Relaxed structures from a DFT study of interstitial As in Ga2O3 (C2/m)

They can include metastable forms and reference structures, such as a clean host or a free molecule. Learned potentials proposed many of the starting structures, and made any amorphous part.

A periodic cell (AsGa32O48, charge -1), relaxed in DD-RSH-CAM:
81
Lattice="7.5168 1.5199 -5.6385 -6.1282 7.5993 -0.0024 4.7396 7.5993 5.6432" pbc="T T T"
O 3.4 6.088 -5.267
Ga 5.335 6.045 -4.658
Ga 5.249 3.058 -4.579
Ga 1.92 9.114 -4.479
O 7.145 3.098 -4.422
O 1.026 7.528 -4.408
Ga 8.216 4.528 -3.966
Ga 2.092 6.095 -3.941
O 5.033 1.507 -3.452
O 5.175 7.508 -3.547
O 4.969 4.569 -3.44
As 2.6 9.118 -2.298
O 2.497 2.998 -2.227
O 2.482 5.953 -2.163
O 8.645 7.635 -2.205
O 2.457 12.275 -2.188
O 4.278 9.132 -2.06
Ga 5.374 4.623 -1.666
Ga -0.719 6.039 -1.681
Ga 5.378 7.685 -1.662
Ga -0.7 9.118 -1.669
Ga 5.383 10.585 -1.66
Ga 5.41 13.671 -1.639
O 0.258 4.521 -1.361
O 0.224 7.562 -1.358
O 0.199 10.689 -1.364
O 6.358 6.132 -1.349
O 6.516 9.134 -1.282
O 6.367 12.144 -1.346
Ga 2.237 1.482 -1.12
Ga 8.28 6.164 -1.051
Ga 2.155 4.463 -1.025
Ga 8.34 9.149 -1.04
Ga 2.117 7.39 -0.864
Ga 2.092 10.847 -0.876
O 4.046 4.538 -0.361
O -2.06 6.047 -0.43
O -2.05 9.107 -0.427
O 10.196 9.126 -0.372
O 4.039 13.703 -0.384
O 4.078 7.47 -0.226
O 4.085 10.775 -0.223
O -4.048 7.587 0.198
O 2.029 3 0.359
O 1.977 6.001 0.423
O 8.157 7.608 0.378
O 8.153 10.657 0.414
O 1.993 12.242 0.406
O 2.017 9.136 0.508
Ga -2.164 10.681 0.987
Ga 3.875 15.169 1.029
Ga 3.92 6.079 1.089
Ga -2.184 7.608 1.068
Ga 3.867 9.135 1.07
Ga 3.954 12.162 1.075
O -0.272 4.508 1.323
O -0.255 10.672 1.332
O 5.822 6.079 1.404
O -0.275 7.606 1.351
O 5.783 9.128 1.381
O 5.845 12.187 1.407
Ga 6.771 7.614 1.608
Ga 6.767 10.643 1.65
Ga 0.607 6.052 1.697
Ga 0.653 9.136 1.731
Ga 0.666 12.181 1.696
O -2.346 9.228 2.096
O 3.624 4.57 2.213
O 3.547 7.596 2.231
O 3.59 13.662 2.195
O 3.59 10.652 2.263
O 1.148 15.183 3.35
O 1.119 9.162 3.484
O 1.093 12.145 3.454
Ga 4.004 7.583 3.957
Ga 4.022 10.598 4.02
O 5.024 9.076 4.272
O -1.111 13.686 4.266
Ga 0.834 13.678 4.537
Ga 0.744 10.652 4.633
O 2.647 10.648 5.268

A periodic cell (AsGa32O48, charge -2, net moment 1 μB), relaxed in DD-RSH-CAM:
81
Lattice="7.5168 1.5199 -5.6385 -6.1282 7.5993 -0.0024 4.7396 7.5993 5.6432" pbc="T T T"
O 3.429 6.101 -5.263
Ga 5.264 3.008 -4.661
Ga 5.29 6.018 -4.578
O 7.175 3.025 -4.303
O 1.061 7.605 -4.341
Ga 8.206 4.515 -4.004
Ga 2.043 6.096 -4.024
Ga 2.062 9.121 -4.024
O 4.949 1.518 -3.515
O 4.941 4.499 -3.455
O 5.091 7.519 -3.448
As 4.535 10.597 -3.317
O 8.506 7.655 -2.256
O 2.507 3.069 -2.229
O 2.47 6.082 -2.242
O 2.372 9.1 -2.196
O 2.382 12.179 -2.185
Ga -0.721 9.105 -1.754
Ga 5.412 4.531 -1.697
Ga -0.734 6.081 -1.724
O 0.261 7.585 -1.553
Ga 5.385 7.587 -1.64
O 0.231 4.576 -1.395
O 6.352 6.048 -1.378
O 0.24 10.617 -1.401
Ga 8.186 9.266 -1.267
Ga 5.626 10.567 -1.27
O 6.437 12.261 -1.201
Ga 2.163 1.514 -1.112
Ga 2.137 4.572 -1.084
Ga 8.255 6.119 -1.035
Ga 2.116 7.598 -1.039
Ga 2.138 10.631 -1.011
O 6.325 8.861 -0.75
O -2.091 6.068 -0.454
O -2.088 9.093 -0.536
O 4.058 4.567 -0.422
O 3.98 7.574 -0.403
O 10.125 9.112 -0.414
O 4.04 13.673 -0.438
O 4.051 10.644 -0.205
O 1.94 3.099 0.243
O -4.222 7.534 0.207
O 2.018 6.05 0.319
O 8.095 10.65 0.316
O 8.168 7.481 0.398
O 1.968 9.147 0.391
O 2.007 12.17 0.352
Ga -2.09 7.471 0.871
O -0.188 7.515 0.95
Ga -2.179 10.792 0.939
Ga 3.89 6.165 1.001
Ga 3.883 12.174 1.044
Ga 3.875 15.2 0.969
Ga 3.805 9.2 1.135
O -0.305 4.508 1.34
O 5.79 6.132 1.314
O -0.284 10.726 1.289
O 5.801 12.172 1.384
Ga 0.648 6.046 1.582
Ga 6.752 7.675 1.559
O 5.717 9.189 1.596
Ga 0.669 12.23 1.624
Ga 0.556 9.124 1.746
Ga 6.79 10.662 1.667
O 3.582 4.683 2.158
O 3.543 7.632 2.184
O 3.594 13.685 2.152
O 3.537 10.729 2.259
O -0.677 8.594 3.022
O 1.066 15.212 3.347
O 1.521 9.284 3.418
O 1.075 12.226 3.407
Ga -2.123 12.144 3.928
Ga 3.969 7.62 3.963
Ga 3.992 10.646 4.004
O -1.186 13.692 4.204
O 4.957 9.129 4.281
Ga 0.832 10.696 4.549
Ga 0.717 13.726 4.533
O 2.677 10.682 5.318

A periodic cell (AsGa32O48, charge -3), relaxed in DD-RSH-CAM:
81
Lattice="7.5168 1.5199 -5.6385 -6.1282 7.5993 -0.0024 4.7396 7.5993 5.6432" pbc="T T T"
O 3.412 6.19 -5.251
Ga 5.229 3.054 -4.613
Ga 5.26 6.024 -4.586
O 7.126 3.037 -4.28
O 1.067 7.65 -4.31
Ga 8.191 4.511 -4.02
Ga 2.072 6.15 -4.006
Ga 2.092 9.183 -4.007
O 4.964 1.51 -3.501
O 5.027 7.509 -3.465
O 4.895 4.521 -3.395
As 4.396 10.595 -3.406
O 2.433 3.058 -2.248
O 2.391 6.053 -2.203
O 8.528 7.566 -2.195
O 2.309 9.033 -2.17
O 2.33 12.172 -2.186
Ga 5.395 4.495 -1.657
Ga -0.8 6.048 -1.746
Ga 5.285 7.496 -1.68
Ga -0.716 9.095 -1.739
Ga 5.707 10.563 -1.538
O 0.072 4.505 -1.424
O 0.187 7.547 -1.417
O 0.249 10.598 -1.356
O 6.32 6.022 -1.344
O 6.41 12.299 -1.238
Ga 2.07 1.524 -1.107
Ga 1.977 4.527 -1.098
Ga 8.224 6.046 -1.036
Ga 2.064 7.558 -1.003
O 6.207 8.84 -0.969
Ga 8.128 9.005 -0.964
Ga 2.19 10.603 -1.045
O -2.097 9.135 -0.548
O 4.046 4.54 -0.387
O -2.084 6.131 -0.408
O 3.943 7.512 -0.406
O 10.077 9.108 -0.433
O 4.08 10.646 -0.384
O 4.027 13.691 -0.439
O -2.12 3.087 -0.232
O -4.323 7.581 0.142
O 1.845 3.105 0.18
O 1.948 6.027 0.333
O 8.136 7.537 0.386
O 2.024 9.136 0.376
O 8.096 10.611 0.392
O 2.016 12.172 0.364
Ga -2.037 7.53 0.886
Ga -2.136 10.731 0.919
Ga 3.973 12.21 0.914
Ga 3.869 6.106 0.986
Ga 3.904 9.185 1.003
Ga 3.915 15.217 0.985
O 5.794 6.079 1.327
O -0.168 7.617 1.26
O 5.868 12.248 1.311
O -0.329 4.526 1.383
O -0.247 10.661 1.384
O 5.788 9.111 1.455
Ga 6.758 7.599 1.629
Ga 0.638 6.043 1.653
Ga 6.709 10.674 1.654
Ga 0.695 12.192 1.663
Ga 0.82 9.177 1.862
O 3.937 10.763 2.036
O 3.552 4.646 2.145
O 3.538 7.615 2.125
O 3.588 13.704 2.116
O 2.068 9.798 3.204
O 1.078 12.266 3.446
O 1.072 15.204 3.376
O 0.036 8.842 3.528
Ga 3.728 10.567 3.842
Ga 3.915 7.635 3.918
Ga -2.144 12.165 3.907
O 4.868 9.146 4.212
O -1.235 13.714 4.187
Ga 0.816 10.558 4.453
Ga 0.672 13.716 4.597

A periodic cell (AsGa32O48, net moment 1 μB), relaxed in DD-RSH-CAM:
81
Lattice="7.5168 1.5199 -5.6385 -6.1282 7.5993 -0.0024 4.7396 7.5993 5.6432" pbc="T T T"
O 3.406 6.116 -5.222
Ga 5.295 3.086 -4.603
Ga 5.284 6.092 -4.579
O 7.203 3.07 -4.285
O 1.084 7.615 -4.202
Ga 2.047 9.154 -3.969
Ga 2.162 6.167 -3.87
O 4.948 1.582 -3.489
O 4.938 7.619 -3.45
O 4.941 4.579 -3.44
O 2.575 12.161 -2.273
O 8.608 7.603 -2.204
O 2.501 9.145 -2.197
O 2.551 3.03 -2.138
O 2.553 6.133 -2.112
Ga 5.379 10.528 -1.765
Ga 5.43 4.548 -1.671
Ga 5.362 7.574 -1.678
Ga -0.755 9.088 -1.722
Ga -0.671 6.125 -1.545
O 6.363 6.096 -1.479
O 0.22 10.594 -1.477
O 6.361 9.067 -1.364
O 0.324 4.586 -1.325
O 0.293 7.641 -1.3
Ga 8.277 6.065 -1.098
Ga 2.103 10.665 -1.085
O 6.101 12.084 -1.098
Ga 2.181 1.508 -1.018
Ga 2.219 4.575 -1.009
Ga 2.177 7.65 -0.991
Ga 8.265 9.101 -1.04
O 4.151 13.805 -0.467
O 4.092 4.56 -0.374
O -2.103 6.066 -0.365
O -2.066 9.08 -0.398
O 10.154 9.193 -0.389
O 4.066 10.537 -0.422
O 4.065 7.609 -0.344
O 1.693 12.165 0.032
O 8.147 7.607 0.345
O 2.054 3.052 0.376
O 2.038 6.067 0.406
O -4.113 7.614 0.393
O 2.015 9.114 0.38
O 8.137 10.65 0.376
Ga 4.57 12.186 0.373
Ga 3.924 6.071 1.031
Ga -2.218 7.583 1.006
Ga -2.2 10.629 0.995
Ga 3.927 15.279 0.984
Ga 3.92 9.058 1.055
O -0.315 4.561 1.339
O 5.822 6.114 1.346
O -0.32 10.598 1.323
O -0.314 7.576 1.367
O 5.846 9.146 1.402
O 6.031 12.187 1.516
Ga 0.69 3.055 1.633
Ga 0.608 12.151 1.63
Ga 0.673 6.07 1.667
Ga 6.823 7.604 1.666
Ga 0.665 9.102 1.658
Ga 6.904 10.605 1.746
O -2.524 9.103 2.135
As 3.031 12.194 2.117
O 3.688 4.547 2.172
O 3.596 7.546 2.204
O 3.42 10.247 2.425
O 3.459 14.095 2.398
O 0.912 9.141 3.475
O 1.043 15.189 3.459
O 0.402 12.11 3.56
Ga -1.839 12.242 3.861
Ga 3.985 7.695 3.97
Ga 4.052 10.657 4.103
O 5.03 9.15 4.356
O -1.19 13.833 4.416
Ga 0.682 10.611 4.696
Ga 0.703 13.714 4.655
O 2.623 10.682 5.289
